Relaxed structures: LaCu2O4

In LaCu2O4, one Cu atom in 8 was replaced by Ag, Cd or Hg. All runs used one cell of 28 atoms, in which the atoms and the lattice relaxed.

Ag substituting for Cu in LaCu2O4 (I41/a), 1 in 8, spin-polarized, relaxed in r2SCAN:
28
Lattice="-5.8902 0.073 0.027 0.0725 -5.9126 -0.0105 -0.0449 0.018 9.8282" pbc="T T T"
La 0.068 -5.912 0.002
O -1.293 -3.813 0.516
O -4.547 -2.003 0.52
Cu -2.896 -4.396 1.234
Cu -2.933 -1.439 1.239
O -4.499 -4.979 1.952
O -1.318 -0.876 1.959
La -5.861 -2.88 2.466
O -2.091 -4.259 2.905
O -3.725 -1.578 2.924
Cu -4.41 0.042 3.678
Cu -1.516 -0.002 3.668
O -4.983 -4.215 4.368
O -0.794 -1.625 4.448
La -2.904 -2.89 4.902
O -1.718 -5.061 5.366
O -4.293 -0.838 5.418
Ag 0.026 -4.423 6.135
Cu -0.01 -1.467 6.14
O -4.119 -3.712 6.931
O -1.617 -2.023 6.889
La -3.006 0.029 7.405
O -0.855 -4.558 7.928
O -5.116 -1.236 7.859
Cu -4.394 -2.859 8.639
Cu -1.5 -2.903 8.629
O -3.747 -4.514 9.391
O -2.185 -1.283 9.383

Ag substituting for Cu in LaCu2O4 (I41/a), 1 in 8, spin-polarized, relaxed in PBEsol:
28
Lattice="-5.8814 0.0057 0.0245 0.0055 -5.8462 -0.0152 -0.0404 0.0252 9.7919" pbc="T T T"
La 0.001 -5.845 0
O -1.334 -3.75 0.497
O -4.569 -2.063 0.503
Cu -2.942 -4.379 1.225
Cu -2.944 -1.456 1.232
O -4.549 -5.007 1.953
O -1.32 -0.848 1.962
La -5.885 -2.913 2.45
O -2.093 -4.228 2.905
O -3.779 -1.618 2.929
Cu -4.399 -0.009 3.662
Cu -1.509 -0.019 3.653
O -4.978 -4.218 4.336
O -0.847 -1.626 4.409
La -2.931 -2.886 4.885
O -1.768 -5.051 5.329
O -4.289 -0.844 5.378
Ag -0.021 -4.369 6.109
Cu -0.024 -1.446 6.116
O -4.156 -3.681 6.913
O -1.64 -2.042 6.878
La -2.998 0 7.372
O -5.082 -1.26 7.848
O -0.945 -4.515 7.906
Cu -4.42 -2.867 8.603
Cu -1.53 -2.876 8.595
O -3.83 -4.504 9.337
O -2.15 -1.268 9.328

Cd substituting for Cu in LaCu2O4 (I41/a), 1 in 8, spin-polarized, relaxed in r2SCAN:
28
Lattice="-6 -0.1667 0.0255 -0.1661 -5.8478 0.0019 -0.0425 -0.0042 9.8407" pbc="T T T"
La -0.016 -0.01 0.03
O -1.509 -3.727 0.522
O -4.696 -2.251 0.489
Cu -3.13 -4.47 1.244
Cu -3.047 -1.546 1.243
O -4.751 -5.213 1.966
O -1.398 -0.841 1.998
La -6.078 -3.081 2.456
O -2.206 -4.298 2.946
O -3.965 -1.723 2.97
Cu -4.666 -5.95 3.661
Cu -1.579 -0.082 3.676
O -5.109 -4.286 4.288
O -0.981 -1.681 4.428
La -3.097 -2.989 4.916
O -2.039 -5.196 5.335
O -4.503 -0.835 5.395
Cd -0.151 -4.388 6.152
Cu -0.068 -1.465 6.151
O -1.633 -2.261 6.933
O -4.264 -3.748 6.994
La -3.04 -0.107 7.412
O -5.155 -1.415 7.899
O -1.193 -4.658 8.041
Cu -4.557 -3.014 8.651
Cu -1.636 -2.994 8.669
O -4.096 -4.645 9.383
O -2.172 -1.373 9.357

Cd substituting for Cu in LaCu2O4 (I41/a), 1 in 8, spin-polarized, relaxed in PBEsol:
28
Lattice="-5.9454 -0.1266 0.0308 -0.1262 -5.8216 -0.0015 -0.051 0.0021 9.809" pbc="T T T"
La -0.017 -0.009 0.024
O -1.469 -3.727 0.538
O -4.64 -2.188 0.502
Cu -3.074 -4.429 1.24
Cu -3.011 -1.518 1.241
O -4.679 -5.132 1.943
O -1.381 -0.849 1.98
La -6.004 -3.028 2.458
O -2.18 -4.26 2.921
O -3.902 -1.693 2.948
Cu -4.581 -5.893 3.646
Cu -1.574 -0.073 3.664
O -5.047 -4.224 4.273
O -0.946 -1.669 4.42
La -3.052 -2.956 4.905
O -2.017 -5.142 5.32
O -4.45 -0.826 5.387
Cd -0.127 -4.365 6.129
Cu -0.063 -1.454 6.13
O -1.623 -2.208 6.904
O -4.182 -3.714 6.97
La -3.02 -0.079 7.386
O -5.126 -1.366 7.872
O -1.151 -4.633 8.017
Cu -4.498 -2.962 8.627
Cu -1.617 -2.964 8.644
O -2.17 -1.342 9.343
O -4.019 -4.596 9.368

Hg substituting for Cu in LaCu2O4 (I41/a), 1 in 8, spin-polarized, relaxed in r2SCAN:
28
Lattice="-6.05 -0.1288 0.042 -0.1282 -5.8296 -0.0186 -0.0708 0.0294 9.8402" pbc="T T T"
La -0.144 -5.828 0.008
O -1.496 -3.712 0.495
O -4.738 -2.198 0.505
Cu -3.13 -4.433 1.237
Cu -3.066 -1.518 1.246
O -4.764 -5.154 1.979
O -1.394 -0.838 1.988
La -6.116 -3.038 2.466
O -2.196 -4.273 2.924
O -3.975 -1.707 2.967
Cu -4.538 -0.107 3.678
Cu -1.621 -0.083 3.664
O -5.148 -4.288 4.319
O -0.974 -1.667 4.412
La -3.076 -2.948 4.923
O -2.157 -5.215 5.288
O -4.525 -0.894 5.384
Hg -0.14 -4.354 6.136
Cu -0.076 -1.439 6.145
O -1.677 -2.113 6.949
O -4.173 -3.622 7.027
La -3.127 -0.059 7.41
O -5.228 -1.34 7.921
O -1.183 -4.549 7.996
Cu -4.582 -2.924 8.669
Cu -1.664 -2.9 8.655
O -4.135 -4.563 9.391
O -2.228 -1.3 9.366

Hg substituting for Cu in LaCu2O4 (I41/a), 1 in 8, spin-polarized, relaxed in PBEsol:
28
Lattice="-5.99 -0.0839 0.0473 -0.0842 -5.8054 -0.0198 -0.0792 0.0321 9.8073" pbc="T T T"
La -0.101 -5.805 0.001
O -1.453 -3.716 0.514
O -4.677 -2.131 0.518
Cu -3.068 -4.392 1.235
Cu -3.026 -1.489 1.245
O -4.683 -5.068 1.956
O -1.375 -0.847 1.971
La -6.035 -2.979 2.468
O -2.168 -4.234 2.902
O -3.908 -1.674 2.947
Cu -4.489 -0.069 3.665
Cu -1.613 -0.072 3.653
O -5.083 -4.22 4.301
O -0.934 -1.653 4.407
La -3.028 -2.914 4.912
O -2.127 -5.16 5.275
O -4.47 -0.877 5.381
Hg -0.113 -4.334 6.115
Cu -0.071 -1.431 6.125
O -1.661 -2.07 6.916
O -4.088 -3.592 7.001
La -3.103 -0.032 7.385
O -5.197 -1.293 7.89
O -1.132 -4.532 7.976
Cu -4.518 -2.874 8.644
Cu -1.642 -2.877 8.631
O -2.223 -1.272 9.349
O -4.047 -4.518 9.375
